Relaxed structures: ZrTiInC

The amount of V in ZrTiInC was varied, by putting it in place of one Ti atom in cells of 32 and 16 atoms. In each cell the atoms and the lattice relaxed.

V substituting for Ti in ZrTiInC (P-6m2), 12.5% V, relaxed in PBEsol (Quantum ESPRESSO):
{"group": "P3m1", "cell": {"a": 6.433, "c": 14.441}, "sites": [["C", "1c", "2/3", "1/3", 0.2649], ["C", "1c", "2/3", "1/3", 0.7358], ["C", "3d", 0.1644, 0.3287, 0.7341], ["C", "3d", 0.1668, 0.3335, 0.2645], ["In", "1a", 0, 0, 0.0001], ["In", "1b", "1/3", "2/3", 0.4994], ["In", "3d", 0.0006, 0.5003, 0.9995], ["In", "3d", 0.3281, 0.164, 0.5019], ["Ti", "1a", 0, 0, 0.3369], ["Ti", "3d", 0.0002, 0.5001, 0.3374], ["Ti", "3d", 0.5005, 0.001, 0.6622], ["V", "1a", 0, 0, 0.6682], ["Zr", "1b", "1/3", "2/3", 0.1753], ["Zr", "1b", "1/3", "2/3", 0.8225], ["Zr", "3d", 0.3323, 0.1662, 0.8241], ["Zr", "3d", 0.3336, 0.1668, 0.1753]]}

V substituting for Ti in ZrTiInC (P-6m2), 25% V, relaxed in PBEsol (Quantum ESPRESSO):
16
Lattice="3.2112 0 0 -1.6056 2.781 0 0 0 28.7888" pbc="T T T"
In 1.606 0.927 0.043
Zr 0 1.854 2.588
C 0 0 3.878
Ti 1.606 0.927 4.933
In 0 1.854 7.295
V 1.606 0.927 9.559
C 0 0 10.505
Zr 0 1.854 11.781
In 1.606 0.927 14.321
Zr 0 1.854 16.857
C 0 0 18.149
Ti 1.606 0.927 19.199
In 0 1.854 21.574
Ti 1.606 0.927 23.947
C 0 0 24.997
Zr 0 1.854 26.289
